Trigonal BaSc2HfO6 from first principles

BaSc2HfO6 was modelled from SrLa2HfO6 (R3) by replacing Sr by Ba, then replacing La by Sc.

How was it computed?
Structure relaxed by r2SCAN in our DFT code. Also run on that structure: the hybrid HSE06 (Quantum ESPRESSO). Relaxed separately: PBEsol (our DFT code) and the machine-learned potential SevenNet-0.

Computing times, on virtual CPUs of a shared AMD EPYC server
Method | k-points | One run
r2SCAN (our DFT code) | 5×5×5 | 35 s on 1 CPU
PBEsol (our DFT code) | 5×5×5 | 27 s on 1 CPU
OFR2 (VASP) | 5×5×5 | not given
r2SCAN+D3(BJ) (our DFT code) | 5×5×5 | 22 s on 1 CPU
r2SCAN0 (VASP) | 3×3×3 | not given
HSE06 (Quantum ESPRESSO) | 3×3×3 | not given
HSE06+BSE (VASP) | 4×4×4 | not given
SevenNet-0 | n/a | under 1 s on 1 CPU
One run is the wall time to compute the 10-atom cell from scratch, at fixed geometry with those k-points, plus any analysis of its bands, orbitals and charges, which differs between methods. The time of a method with +BSE in its name includes its semilocal bands and screening, but not the run whose gap it borrows.

Where are the atoms?
data_BaSc2HfO6
_symmetry_space_group_name_H-M 'R3'
_symmetry_Int_Tables_number 146
_cell_length_a 5.593
_cell_length_b 5.593
_cell_length_c 14.79
_cell_angle_alpha 90
_cell_angle_beta 90
_cell_angle_gamma 120
loop_
_atom_site_label
_atom_site_fract_x
_atom_site_fract_y
_atom_site_fract_z
O1 0.3374 0.014 0.124
O2 0.2264 0.3581 0.2796
Ba1 0 0 0.9727
Sc1 0 0 0.2099
Sc2 0 0 0.7188
Hf1 0 0 0.5114

Ba has 3 O at 2.56 Å; Hf has 6 O at 2.09 to 2.14 Å; Sc has 6 O at 2.03 to 2.24 Å.

What does the calculation predict?
Band gap (eV): r2SCAN gives 4.94, HSE06 gives 5.98, PBEsol gives 4.39
Formation energy (eV/atom): r2SCAN gives −3.640, PBEsol gives −3.426, SevenNet-0 gives −3.401
Volume per atom (Å³): r2SCAN gives 13.36, PBEsol gives 13.12, SevenNet-0 gives 13.67
Mean static permittivity: r2SCAN gives 17.6, PBEsol gives 18.7
Bulk modulus (GPa): PBEsol gives 147, SevenNet-0 gives 127
Harmonic-mean electron mass (m_e): PBEsol gives 1.742

In r2SCAN the gap is nearly direct; the valence edge is mainly O p; the conduction edge is mainly Sc d. Excitons were added by the Bethe-Salpeter equation (HSE06+BSE, in VASP), on PBEsol bands moved rigidly to the gap of HSE06. In tests, such excitons' binding energies lay up to 35% above those of published calculations. The ions are held still. In a polar crystal their screening weakens the real binding, at times severalfold if it is well under 1 eV. The equation's k-mesh and limited bands can put its refractive index 5% off, or 10% near the absorption edge. HSE06's gap is often 1 to 3 eV too narrow in a wide-gap crystal, and about 1 eV in a thin film, which puts the excitons too low by as much, and an index up to 15% too high. In HSE06+BSE, the lowest direct exciton's binding energy is 0.77 eV, the lowest bright exciton's energy is 5.24 eV and the mean refractive index at 589 nm is 2.22. The binding energy counts from the smallest direct gap, and that exciton is bright.

What is known of its stability?
At 0 K, r2SCAN finds no imaginary vibration at the zone centre.